Relaxed structures: Y3IrRhPtZn3

In Y3IrRhPtZn3, one Rh atom in 6 was replaced by Co, Pd or Ag. All runs used one cell of 54 atoms, in which the atoms and the lattice relaxed.

Y3IrRhPtZn3 (P3), relaxed in r2SCAN:
{"group": "P3", "cell": {"a": 7.155, "c": 3.872}, "sites": [["Ir", "1b", "1/3", "2/3", 0.4994], ["Pt", "1c", "2/3", "1/3", 0.4993], ["Rh", "1a", 0, 0, 0.0014], ["Y", "3d", 0.0064, 0.5991, 0.9995], ["Zn", "3d", 0.0037, 0.2469, 0.5005]]}

Y3IrRhPtZn3 (P3), relaxed in PBEsol:
{"group": "P3", "cell": {"a": 7.103, "c": 3.83}, "sites": [["Ir", "1b", "1/3", "2/3", 0.5005], ["Pt", "1c", "2/3", "1/3", 0.5007], ["Rh", "1a", 0, 0, 0.9987], ["Y", "3d", 0.0064, 0.4064, 0.0005], ["Zn", "3d", 0.0027, 0.7542, 0.4995]]}

Y3IrRhPtZn3 (P3), relaxed in r2SCAN+rVV10:
{"group": "P3", "cell": {"a": 7.123, "c": 3.858}, "sites": [["Ir", "1b", "1/3", "2/3", 0.5006], ["Pt", "1c", "2/3", "1/3", 0.5007], ["Rh", "1a", 0, 0, 0.9986], ["Y", "3d", 0.0062, 0.4073, 0.0005], ["Zn", "3d", 0.0034, 0.7565, 0.4995]]}

Y3IrRhPtZn3 (P3), relaxed in HSE06:
{"group": "P3", "cell": {"a": 7.188, "c": 3.874}, "sites": [["Ir", "1b", "1/3", "2/3", 0.4993], ["Pt", "1c", "2/3", "1/3", 0.4992], ["Rh", "1a", 0, 0, 0.0015], ["Y", "3d", 0.0076, 0.6004, 0.9994], ["Zn", "3d", 0.0036, 0.2476, 0.5006]]}

Co substituting for Rh in Y3IrRhPtZn3 (P3), 1 in 6, relaxed in r2SCAN:
{"group": "R3", "cell": {"a": 12.373, "c": 23.196}, "sites": [["Co", "3a", 0, 0, 0.999], ["Ir", "9b", 0.0022, 0.3351, 0.9165], ["Ir", "9b", 0.0025, 0.3355, 0.417], ["Pt", "9b", 0.0021, 0.6669, 0.9165], ["Pt", "9b", 0.0025, 0.6672, 0.4171], ["Rh", "3a", 0, 0, 0.1639], ["Rh", "3a", 0, 0, 0.3368], ["Rh", "3a", 0, 0, 0.4991], ["Rh", "3a", 0, 0, 0.6629], ["Rh", "3a", 0, 0, 0.8368], ["Y", "9b", 0.194, 0.3946, 0.1662], ["Y", "9b", 0.1953, 0.3967, 0.6667], ["Y", "9b", 0.1954, 0.3972, 0.0011], ["Y", "9b", 0.1955, 0.3972, 0.3325], ["Y", "9b", 0.1958, 0.3978, 0.8327], ["Y", "9b", 0.197, 0.4005, 0.5014], ["Zn", "9b", 0.0771, 0.1578, 0.7496], ["Zn", "9b", 0.0772, 0.1581, 0.2504], ["Zn", "9b", 0.0779, 0.1596, 0.0788], ["Zn", "9b", 0.0793, 0.1619, 0.9213], ["Zn", "9b", 0.081, 0.1658, 0.5815], ["Zn", "9b", 0.0818, 0.1672, 0.418]]}

Co substituting for Rh in Y3IrRhPtZn3 (P3), 1 in 6, relaxed in PBEsol:
{"group": "R3", "cell": {"a": 12.277, "c": 22.974}, "sites": [["Co", "3a", 0, 0, 0.9996], ["Ir", "9b", 0.0014, 0.3347, 0.4169], ["Ir", "9b", 0.0016, 0.3343, 0.9166], ["Pt", "9b", 0.0014, 0.6669, 0.417], ["Pt", "9b", 0.0016, 0.6672, 0.9165], ["Rh", "3a", 0, 0, 0.1644], ["Rh", "3a", 0, 0, 0.3356], ["Rh", "3a", 0, 0, 0.4997], ["Rh", "3a", 0, 0, 0.664], ["Rh", "3a", 0, 0, 0.8352], ["Y", "9b", 0.1946, 0.3957, 0.1664], ["Y", "9b", 0.1955, 0.3973, 0.3328], ["Y", "9b", 0.1957, 0.3976, 0.0008], ["Y", "9b", 0.1959, 0.3979, 0.8329], ["Y", "9b", 0.1961, 0.3982, 0.6667], ["Y", "9b", 0.1968, 0.4001, 0.5009], ["Zn", "9b", 0.0791, 0.1609, 0.2502], ["Zn", "9b", 0.0793, 0.1613, 0.0796], ["Zn", "9b", 0.0793, 0.1612, 0.7494], ["Zn", "9b", 0.0796, 0.1618, 0.9205], ["Zn", "9b", 0.082, 0.1668, 0.5822], ["Zn", "9b", 0.0821, 0.1668, 0.4177]]}

Co substituting for Rh in Y3IrRhPtZn3 (P3), 1 in 6, relaxed in r2SCAN+rVV10:
{"group": "R3", "cell": {"a": 12.317, "c": 23.12}, "sites": [["Co", "3a", 0, 0, 0.9991], ["Ir", "9b", 0.0024, 0.3352, 0.9165], ["Ir", "9b", 0.0026, 0.3356, 0.417], ["Pt", "9b", 0.0023, 0.667, 0.9165], ["Pt", "9b", 0.0026, 0.6672, 0.4171], ["Rh", "3a", 0, 0, 0.1637], ["Rh", "3a", 0, 0, 0.337], ["Rh", "3a", 0, 0, 0.4992], ["Rh", "3a", 0, 0, 0.6627], ["Rh", "3a", 0, 0, 0.8369], ["Y", "9b", 0.194, 0.3945, 0.1662], ["Y", "9b", 0.1954, 0.3967, 0.6667], ["Y", "9b", 0.1955, 0.3973, 0.0011], ["Y", "9b", 0.1956, 0.3971, 0.3325], ["Y", "9b", 0.1959, 0.3977, 0.8327], ["Y", "9b", 0.1971, 0.4006, 0.5014], ["Zn", "9b", 0.0772, 0.1576, 0.7495], ["Zn", "9b", 0.0772, 0.1579, 0.2503], ["Zn", "9b", 0.0784, 0.1601, 0.0787], ["Zn", "9b", 0.0795, 0.162, 0.9214], ["Zn", "9b", 0.0814, 0.1662, 0.5814], ["Zn", "9b", 0.082, 0.1673, 0.4182]]}

Co substituting for Rh in Y3IrRhPtZn3 (P3), 1 in 6, relaxed in HSE06:
{"group": "R3", "cell": {"a": 12.429, "c": 23.208}, "sites": [["Co", "3a", 0, 0, 0.999], ["Ir", "9b", 0.0018, 0.335, 0.417], ["Ir", "9b", 0.0019, 0.3346, 0.9166], ["Pt", "9b", 0.0018, 0.6671, 0.9165], ["Pt", "9b", 0.0019, 0.6669, 0.4171], ["Rh", "3a", 0, 0, 0.1648], ["Rh", "3a", 0, 0, 0.3361], ["Rh", "3a", 0, 0, 0.4995], ["Rh", "3a", 0, 0, 0.6636], ["Rh", "3a", 0, 0, 0.8352], ["Y", "9b", 0.1938, 0.3955, 0.1664], ["Y", "9b", 0.195, 0.3975, 0.3327], ["Y", "9b", 0.1951, 0.3976, 0.001], ["Y", "9b", 0.1955, 0.3982, 0.8329], ["Y", "9b", 0.1958, 0.3987, 0.6667], ["Y", "9b", 0.1965, 0.4007, 0.501], ["Zn", "9b", 0.0782, 0.16, 0.2506], ["Zn", "9b", 0.0782, 0.1599, 0.0794], ["Zn", "9b", 0.0785, 0.1603, 0.7491], ["Zn", "9b", 0.0792, 0.1615, 0.9205], ["Zn", "9b", 0.0813, 0.1663, 0.582], ["Zn", "9b", 0.0817, 0.1668, 0.4179]]}

Pd substituting for Rh in Y3IrRhPtZn3 (P3), 1 in 6, relaxed in r2SCAN:
{"group": "R3", "cell": {"a": 12.434, "c": 23.114}, "sites": [["Ir", "9b", 0.0022, 0.3351, 0.7499], ["Ir", "9b", 0.0022, 0.3354, 0.2502], ["Pd", "3a", 0, 0, 0.9973], ["Pt", "9b", 0.0021, 0.6671, 0.75], ["Pt", "9b", 0.0022, 0.6669, 0.2501], ["Rh", "3a", 0, 0, 0.1701], ["Rh", "3a", 0, 0, 0.3324], ["Rh", "3a", 0, 0, 0.4951], ["Rh", "3a", 0, 0, 0.6716], ["Rh", "3a", 0, 0, 0.8325], ["Y", "9b", 0.1935, 0.3938, 0.6658], ["Y", "9b", 0.1943, 0.3953, 0.5002], ["Y", "9b", 0.1944, 0.3956, 0.9998], ["Y", "9b", 0.1961, 0.3985, 0.1659], ["Y", "9b", 0.1966, 0.3999, 0.8344], ["Y", "9b", 0.1971, 0.4003, 0.3343], ["Zn", "9b", 0.0759, 0.1556, 0.583], ["Zn", "9b", 0.0786, 0.161, 0.0841], ["Zn", "9b", 0.0818, 0.1673, 0.4144], ["Zn", "9b", 0.0819, 0.1675, 0.9144], ["Zn", "9b", 0.0823, 0.1682, 0.7523], ["Zn", "9b", 0.0825, 0.1683, 0.2516]]}

Pd substituting for Rh in Y3IrRhPtZn3 (P3), 1 in 6, relaxed in PBEsol:
{"group": "R3", "cell": {"a": 12.334, "c": 22.903}, "sites": [["Ir", "9b", 0.0002, 0.3316, 0.5835], ["Ir", "9b", 0.0016, 0.3349, 0.7499], ["Pd", "3a", 0, 0, 0.998], ["Pt", "9b", 0.0001, 0.6686, 0.5835], ["Pt", "9b", 0.0016, 0.6668, 0.75], ["Rh", "3a", 0, 0, 0.1694], ["Rh", "3a", 0, 0, 0.3321], ["Rh", "3a", 0, 0, 0.4964], ["Rh", "3a", 0, 0, 0.6705], ["Rh", "3a", 0, 0, 0.8327], ["Y", "9b", 0.1938, 0.3944, 0.6661], ["Y", "9b", 0.1948, 0.3961, 0.5], ["Y", "9b", 0.1948, 0.3964, 0.9997], ["Y", "9b", 0.1963, 0.3988, 0.1661], ["Y", "9b", 0.1965, 0.3997, 0.8342], ["Y", "9b", 0.197, 0.4, 0.3342], ["Zn", "9b", 0.078, 0.1587, 0.5831], ["Zn", "9b", 0.0801, 0.163, 0.0842], ["Zn", "9b", 0.0823, 0.1672, 0.4148], ["Zn", "9b", 0.0825, 0.1679, 0.9148], ["Zn", "9b", 0.0829, 0.1684, 0.7518], ["Zn", "9b", 0.0833, 0.1689, 0.2511]]}

Pd substituting for Rh in Y3IrRhPtZn3 (P3), 1 in 6, relaxed in r2SCAN+rVV10:
{"group": "R3", "cell": {"a": 12.377, "c": 23.046}, "sites": [["Ir", "9b", 0.0022, 0.3353, 0.7499], ["Ir", "9b", 0.0024, 0.3357, 0.2501], ["Pd", "3a", 0, 0, 0.9973], ["Pt", "9b", 0.0022, 0.667, 0.75], ["Pt", "9b", 0.0023, 0.6668, 0.2501], ["Rh", "3a", 0, 0, 0.1701], ["Rh", "3a", 0, 0, 0.3324], ["Rh", "3a", 0, 0, 0.4953], ["Rh", "3a", 0, 0, 0.6716], ["Rh", "3a", 0, 0, 0.8325], ["Y", "9b", 0.1937, 0.3939, 0.6658], ["Y", "9b", 0.1944, 0.3955, 0.9997], ["Y", "9b", 0.1945, 0.3953, 0.5001], ["Y", "9b", 0.1963, 0.3985, 0.1659], ["Y", "9b", 0.1967, 0.3999, 0.8344], ["Y", "9b", 0.1972, 0.4003, 0.3344], ["Zn", "9b", 0.0763, 0.1558, 0.5831], ["Zn", "9b", 0.0787, 0.1608, 0.0841], ["Zn", "9b", 0.082, 0.1674, 0.9144], ["Zn", "9b", 0.082, 0.1673, 0.4144], ["Zn", "9b", 0.0826, 0.1683, 0.7523], ["Zn", "9b", 0.0827, 0.1683, 0.2516]]}

Pd substituting for Rh in Y3IrRhPtZn3 (P3), 1 in 6, relaxed in HSE06:
{"group": "R3", "cell": {"a": 12.51, "c": 23.059}, "sites": [["Ir", "9b", 0.0036, 0.3361, 0.7499], ["Ir", "9b", 0.0038, 0.3366, 0.2501], ["Pd", "3a", 0, 0, 0.995], ["Pt", "9b", 0.0036, 0.6676, 0.75], ["Pt", "9b", 0.0038, 0.6672, 0.2501], ["Rh", "3a", 0, 0, 0.1727], ["Rh", "3a", 0, 0, 0.3323], ["Rh", "3a", 0, 0, 0.4924], ["Rh", "3a", 0, 0, 0.6737], ["Rh", "3a", 0, 0, 0.8328], ["Y", "9b", 0.1928, 0.3935, 0.6653], ["Y", "9b", 0.1933, 0.395, 0.9998], ["Y", "9b", 0.1935, 0.395, 0.5002], ["Y", "9b", 0.196, 0.3993, 0.1651], ["Y", "9b", 0.1971, 0.4023, 0.835], ["Y", "9b", 0.1979, 0.4031, 0.3349], ["Zn", "9b", 0.0748, 0.1533, 0.5825], ["Zn", "9b", 0.0773, 0.1586, 0.0841], ["Zn", "9b", 0.0834, 0.1704, 0.4133], ["Zn", "9b", 0.0835, 0.1707, 0.9134], ["Zn", "9b", 0.0835, 0.1703, 0.7536], ["Zn", "9b", 0.0842, 0.1714, 0.2529]]}

Ag substituting for Rh in Y3IrRhPtZn3 (P3), 1 in 6, relaxed in r2SCAN:
{"group": "R3", "cell": {"a": 12.477, "c": 23.038}, "sites": [["Ag", "3a", 0, 0, 0.996], ["Ir", "9b", 0.0019, 0.3343, 0.75], ["Ir", "9b", 0.0038, 0.3355, 0.25], ["Pt", "9b", 0.002, 0.6677, 0.7501], ["Pt", "9b", 0.0036, 0.6682, 0.25], ["Rh", "3a", 0, 0, 0.1698], ["Rh", "3a", 0, 0, 0.3329], ["Rh", "3a", 0, 0, 0.4931], ["Rh", "3a", 0, 0, 0.6728], ["Rh", "3a", 0, 0, 0.8347], ["Y", "9b", 0.19, 0.3877, 0.6655], ["Y", "9b", 0.194, 0.3954, 0.9998], ["Y", "9b", 0.1942, 0.395, 0.5009], ["Y", "9b", 0.1967, 0.3995, 0.1655], ["Y", "9b", 0.1974, 0.4016, 0.8339], ["Y", "9b", 0.1982, 0.4018, 0.3345], ["Zn", "9b", 0.0746, 0.1529, 0.5824], ["Zn", "9b", 0.0805, 0.1648, 0.0846], ["Zn", "9b", 0.0818, 0.1672, 0.7539], ["Zn", "9b", 0.0827, 0.1684, 0.2518], ["Zn", "9b", 0.0833, 0.1699, 0.4139], ["Zn", "9b", 0.0853, 0.1744, 0.9136]]}

Ag substituting for Rh in Y3IrRhPtZn3 (P3), 1 in 6, relaxed in PBEsol:
{"group": "R3", "cell": {"a": 12.378, "c": 22.817}, "sites": [["Ag", "3a", 0, 0, 0.9964], ["Ir", "9b", 0.0017, 0.3342, 0.75], ["Ir", "9b", 0.0036, 0.3356, 0.25], ["Pt", "9b", 0.0018, 0.6675, 0.75], ["Pt", "9b", 0.0034, 0.6679, 0.25], ["Rh", "3a", 0, 0, 0.1695], ["Rh", "3a", 0, 0, 0.3329], ["Rh", "3a", 0, 0, 0.4938], ["Rh", "3a", 0, 0, 0.6721], ["Rh", "3a", 0, 0, 0.8347], ["Y", "9b", 0.1905, 0.3885, 0.6657], ["Y", "9b", 0.1945, 0.3961, 0.9998], ["Y", "9b", 0.1946, 0.3957, 0.5008], ["Y", "9b", 0.1968, 0.3996, 0.1655], ["Y", "9b", 0.1974, 0.4015, 0.8339], ["Y", "9b", 0.1983, 0.4018, 0.3344], ["Zn", "9b", 0.0763, 0.1554, 0.5824], ["Zn", "9b", 0.0814, 0.1657, 0.0845], ["Zn", "9b", 0.0826, 0.1679, 0.7536], ["Zn", "9b", 0.0835, 0.1693, 0.2515], ["Zn", "9b", 0.084, 0.1705, 0.4141], ["Zn", "9b", 0.0858, 0.1745, 0.9139]]}

Ag substituting for Rh in Y3IrRhPtZn3 (P3), 1 in 6, relaxed in r2SCAN+rVV10:
{"group": "R3", "cell": {"a": 12.425, "c": 22.938}, "sites": [["Ag", "3a", 0, 0, 0.9957], ["Ir", "9b", 0.0021, 0.3343, 0.75], ["Ir", "9b", 0.0042, 0.3357, 0.25], ["Pt", "9b", 0.0023, 0.6678, 0.7501], ["Pt", "9b", 0.004, 0.6684, 0.25], ["Rh", "3a", 0, 0, 0.17], ["Rh", "3a", 0, 0, 0.3332], ["Rh", "3a", 0, 0, 0.4925], ["Rh", "3a", 0, 0, 0.6733], ["Rh", "3a", 0, 0, 0.8347], ["Y", "9b", 0.1904, 0.3881, 0.6654], ["Y", "9b", 0.1941, 0.3953, 0.9999], ["Y", "9b", 0.1943, 0.395, 0.501], ["Y", "9b", 0.1969, 0.3995, 0.1653], ["Y", "9b", 0.1976, 0.4019, 0.834], ["Y", "9b", 0.1985, 0.4021, 0.3345], ["Zn", "9b", 0.0746, 0.1526, 0.5823], ["Zn", "9b", 0.0803, 0.1642, 0.0843], ["Zn", "9b", 0.0823, 0.1678, 0.7541], ["Zn", "9b", 0.083, 0.1687, 0.252], ["Zn", "9b", 0.0839, 0.1708, 0.4137], ["Zn", "9b", 0.0856, 0.1746, 0.9136]]}

Ag substituting for Rh in Y3IrRhPtZn3 (P3), 1 in 6, relaxed in HSE06:
{"group": "R3", "cell": {"a": 12.597, "c": 22.805}, "sites": [["Ag", "3a", 0, 0, 0.9914], ["Ir", "9b", 0.0041, 0.3357, 0.75], ["Ir", "9b", 0.006, 0.3375, 0.2499], ["Pt", "9b", 0.0044, 0.6684, 0.7501], ["Pt", "9b", 0.0061, 0.6682, 0.2498], ["Rh", "3a", 0, 0, 0.176], ["Rh", "3a", 0, 0, 0.3319], ["Rh", "3a", 0, 0, 0.4876], ["Rh", "3a", 0, 0, 0.677], ["Rh", "3a", 0, 0, 0.8349], ["Y", "9b", 0.1894, 0.3875, 0.6647], ["Y", "9b", 0.1927, 0.3944, 0], ["Y", "9b", 0.1931, 0.3944, 0.5009], ["Y", "9b", 0.1972, 0.4015, 0.1641], ["Y", "9b", 0.199, 0.4063, 0.8351], ["Y", "9b", 0.2003, 0.4074, 0.3355], ["Zn", "9b", 0.0731, 0.1496, 0.5816], ["Zn", "9b", 0.0785, 0.1607, 0.0849], ["Zn", "9b", 0.0845, 0.1719, 0.7564], ["Zn", "9b", 0.0861, 0.1754, 0.4116], ["Zn", "9b", 0.0867, 0.1759, 0.2542], ["Zn", "9b", 0.0881, 0.1799, 0.9117]]}
